Relaxed structures: AgAuCl4

In a sheet of AgAuCl4, one Ag atom in 6 was replaced by Mg, Hg or Pb. All runs used one cell of 36 atoms, in which the atoms and the in-plane lattice relaxed.

A sheet of AgAuCl4, relaxed in r2SCAN:
36
Lattice="0 -13.1255 0 12.4096 0 0 0 0 16.0933" pbc="T T F"
Cl 2.843 -7.776 6.569
Cl 6.979 -7.776 6.569
Cl 11.116 -7.776 6.569
Cl 1.294 -1.213 6.569
Cl 5.43 -1.213 6.569
Cl 9.567 -1.213 6.569
Cl 0.202 -11.263 6.698
Cl 4.339 -11.263 6.698
Cl 8.475 -11.263 6.698
Cl 3.934 -4.7 6.698
Cl 8.071 -4.7 6.698
Cl 12.207 -4.7 6.698
Ag 2.071 -9.844 8.047
Ag 6.208 -9.844 8.047
Ag 10.344 -9.844 8.047
Au 0 -6.563 8.047
Au 4.137 -6.563 8.047
Au 8.273 -6.563 8.047
Ag 2.066 -3.281 8.047
Ag 6.202 -3.281 8.047
Ag 10.339 -3.281 8.047
Au 0 0 8.047
Au 4.137 0 8.047
Au 8.273 0 8.047
Cl 0.202 -8.425 9.395
Cl 4.339 -8.425 9.395
Cl 8.475 -8.425 9.395
Cl 3.934 -1.863 9.395
Cl 8.071 -1.863 9.395
Cl 12.207 -1.863 9.395
Cl 2.843 -11.912 9.525
Cl 6.979 -11.912 9.525
Cl 11.116 -11.912 9.525
Cl 1.294 -5.35 9.525
Cl 5.43 -5.35 9.525
Cl 9.567 -5.35 9.525

Mg substituting for Ag in a sheet of AgAuCl4, 1 in 6, relaxed in r2SCAN:
36
Lattice="0 -13.0365 0 12.3272 0 0 0 0 16.0933" pbc="T T F"
Cl 2.702 -7.931 6.431
Cl 3.796 -4.718 6.535
Cl 11.072 -7.812 6.62
Cl 6.898 -7.698 6.586
Cl 1.36 -1.197 6.555
Cl 9.529 -1.199 6.55
Cl 8.394 -11.194 6.661
Cl 12.107 -4.718 6.749
Cl 8.003 -4.639 6.724
Cl 5.29 -1.18 6.684
Cl 4.147 -11.064 6.762
Cl 0.55 -11.032 6.759
Au 3.994 -6.593 7.914
Au 0.102 -12.961 8.029
Mg 2.358 -9.777 8.047
Ag 6.236 -9.777 8.047
Ag 10.229 -9.777 8.047
Ag 2.134 -3.259 8.047
Ag 6.034 -3.259 8.047
Ag 10.282 -3.259 8.047
Au 8.203 -0.019 8.022
Au 0.102 -6.594 8.065
Au 8.203 -6.5 8.072
Au 3.994 -12.962 8.179
Cl 0.55 -8.523 9.334
Cl 4.147 -8.49 9.332
Cl 12.107 -1.8 9.344
Cl 8.394 -8.361 9.432
Cl 5.29 -5.339 9.409
Cl 8.003 -1.879 9.369
Cl 6.898 -11.857 9.508
Cl 11.072 -11.743 9.474
Cl 1.36 -5.321 9.539
Cl 9.529 -5.319 9.543
Cl 3.796 -1.8 9.558
Cl 2.702 -11.624 9.662

Mg substituting for Ag in a sheet of AgAuCl4, 1 in 6, relaxed in PBEsol:
36
Lattice="0 -12.8318 0 12.4222 0 0 0 0 16.0933" pbc="T T F"
Cl 2.716 -7.788 6.431
Cl 3.79 -4.604 6.536
Cl 6.902 -7.6 6.65
Cl 1.413 -1.209 6.623
Cl 9.635 -1.207 6.622
Cl 8.489 -11.004 6.671
Cl 0.598 -10.859 6.747
Cl 11.14 -7.725 6.679
Cl 8.02 -4.55 6.725
Cl 5.345 -1.191 6.749
Cl 4.199 -10.897 6.793
Cl 12.159 -4.641 6.754
Au 4.019 -6.473 7.891
Au 0.111 -12.75 8.028
Mg 2.377 -9.624 8.047
Ag 6.248 -9.624 8.047
Ag 10.263 -9.624 8.047
Ag 2.174 -3.208 8.047
Ag 6.135 -3.208 8.047
Ag 10.395 -3.208 8.047
Au 8.259 -0.019 8.025
Au 0.111 -6.498 8.065
Au 8.259 -6.397 8.068
Au 4.019 -12.775 8.202
Cl 0.598 -8.389 9.346
Cl 4.199 -8.351 9.301
Cl 5.345 -5.225 9.344
Cl 12.159 -1.775 9.34
Cl 6.902 -11.647 9.444
Cl 11.14 -11.523 9.414
Cl 8.489 -8.243 9.423
Cl 8.02 -1.866 9.368
Cl 1.413 -5.207 9.47
Cl 9.635 -5.209 9.471
Cl 3.79 -1.811 9.557
Cl 2.716 -11.459 9.663

Hg substituting for Ag in a sheet of AgAuCl4, 1 in 6, relaxed in r2SCAN:
36
Lattice="0 -13.1509 0 12.3705 0 0 0 0 16.0933" pbc="T T F"
Cl 2.759 -7.86 6.493
Cl 11.087 -7.853 6.615
Cl 6.939 -7.776 6.591
Cl 3.867 -4.71 6.619
Cl 1.311 -1.241 6.561
Cl 5.392 -1.24 6.615
Cl 9.558 -1.209 6.555
Cl 8.436 -11.297 6.665
Cl 0.34 -11.239 6.671
Cl 4.291 -11.249 6.695
Cl 8.049 -4.706 6.717
Cl 12.138 -4.743 6.719
Au 0.025 -13.127 8.019
Hg 2.226 -9.863 8.047
Ag 6.236 -9.863 8.047
Ag 10.256 -9.863 8.047
Au 4.084 -6.587 7.999
Ag 2.102 -3.288 8.047
Ag 6.134 -3.288 8.047
Ag 10.304 -3.288 8.047
Au 8.242 -0.009 8.024
Au 4.084 -13.14 8.094
Au 0.025 -6.599 8.074
Au 8.242 -6.566 8.069
Cl 0.34 -8.488 9.422
Cl 4.291 -8.477 9.399
Cl 8.436 -8.43 9.428
Cl 8.049 -1.87 9.376
Cl 12.138 -1.833 9.375
Cl 6.939 -11.951 9.502
Cl 11.087 -11.873 9.478
Cl 9.558 -5.366 9.539
Cl 1.311 -5.335 9.532
Cl 5.392 -5.336 9.479
Cl 3.867 -1.866 9.474
Cl 2.759 -11.866 9.6

Hg substituting for Ag in a sheet of AgAuCl4, 1 in 6, relaxed in PBEsol:
36
Lattice="0 -12.9364 0 12.5166 0 0 0 0 16.0933" pbc="T T F"
Cl 2.77 -7.704 6.501
Cl 3.881 -4.586 6.619
Cl 1.374 -1.245 6.645
Cl 9.705 -1.214 6.631
Cl 8.573 -11.095 6.679
Cl 0.4 -11.048 6.681
Cl 11.18 -7.754 6.68
Cl 6.977 -7.673 6.654
Cl 12.223 -4.654 6.723
Cl 8.097 -4.612 6.719
Cl 5.484 -1.235 6.697
Cl 4.361 -11.059 6.754
Au 0.028 -12.909 8.026
Hg 2.255 -9.702 8.047
Ag 6.288 -9.702 8.047
Ag 10.346 -9.702 8.047
Au 4.128 -6.464 7.964
Ag 2.151 -3.234 8.047
Ag 6.258 -3.234 8.047
Ag 10.45 -3.234 8.047
Au 8.336 -0.008 8.03
Au 0.028 -6.496 8.067
Au 8.336 -6.46 8.063
Au 4.128 -0.005 8.129
Cl 4.361 -8.345 9.339
Cl 6.977 -11.731 9.44
Cl 11.18 -11.651 9.414
Cl 0.4 -8.356 9.413
Cl 8.573 -8.309 9.414
Cl 1.374 -5.223 9.448
Cl 5.484 -5.233 9.397
Cl 8.097 -1.856 9.374
Cl 12.223 -1.814 9.37
Cl 9.705 -5.255 9.463
Cl 3.881 -1.882 9.474
Cl 2.77 -11.7 9.592

Pb substituting for Ag in a sheet of AgAuCl4, 1 in 6, relaxed in r2SCAN:
36
Lattice="0 -13.427 0 11.8725 0 0 0 0 16.0933" pbc="T T F"
Cl 0.419 -11.802 6.059
Cl 2.816 -7.984 6.316
Cl 1.046 -1.595 6.328
Cl 8.195 -11.714 6.437
Cl 9.058 -1.44 6.409
Cl 3.67 -4.813 6.636
Cl 5.045 -1.256 6.563
Cl 6.872 -8.018 6.659
Cl 4.119 -11.5 6.808
Cl 11.563 -5.09 6.774
Cl 7.676 -4.85 6.756
Cl 11.083 -8.371 6.958
Au 0.054 0.001 7.692
Au 3.91 -6.719 7.945
Au 7.941 -0.075 7.9
Pb 1.713 -10.07 8.047
Ag 6.116 -10.07 8.047
Ag 9.362 -10.07 8.047
Ag 1.9 -3.357 8.047
Ag 5.823 -3.357 8.047
Ag 9.984 -3.357 8.047
Au 3.91 -13.422 8.148
Au 7.941 -6.638 8.194
Au 0.054 -6.714 8.401
Cl 11.083 -11.769 9.135
Cl 4.119 -8.641 9.285
Cl 7.676 -1.863 9.337
Cl 11.563 -1.623 9.319
Cl 6.872 -12.122 9.435
Cl 5.045 -5.457 9.531
Cl 3.67 -1.9 9.458
Cl 8.195 -8.426 9.656
Cl 9.058 -5.274 9.684
Cl 2.816 -12.157 9.778
Cl 1.046 -5.119 9.766
Cl 0.419 -8.339 10.035

Pb substituting for Ag in a sheet of AgAuCl4, 1 in 6, relaxed in PBEsol:
36
Lattice="0 -13.2429 0 11.8983 0 0 0 0 16.0933" pbc="T T F"
Cl 0.493 -11.66 6.058
Cl 2.787 -7.863 6.312
Cl 1.041 -1.619 6.38
Cl 8.287 -11.556 6.456
Cl 9.117 -1.461 6.476
Cl 3.626 -4.716 6.64
Cl 5.073 -1.257 6.631
Cl 6.842 -7.924 6.702
Cl 11.523 -5.036 6.773
Cl 7.631 -4.767 6.754
Cl 4.148 -11.333 6.86
Cl 11.131 -8.312 7
Au 0.056 -13.237 7.697
Au 3.907 -6.621 7.914
Au 7.956 -0.084 7.909
Pb 1.714 -9.932 8.047
Ag 6.143 -9.932 8.047
Ag 9.36 -9.932 8.047
Ag 1.917 -3.311 8.047
Ag 5.854 -3.311 8.047
Ag 10.044 -3.311 8.047
Au 7.956 -6.537 8.185
Au 3.907 -0.001 8.179
Au 0.056 -6.627 8.397
Cl 11.131 -11.552 9.094
Cl 4.148 -8.532 9.234
Cl 7.631 -1.855 9.339
Cl 11.523 -1.585 9.321
Cl 6.842 -11.94 9.391
Cl 5.073 -5.364 9.462
Cl 3.626 -1.905 9.453
Cl 8.287 -8.308 9.637
Cl 9.117 -5.161 9.617
Cl 1.041 -5.003 9.714
Cl 2.787 -12.001 9.781
Cl 0.493 -8.205 10.036
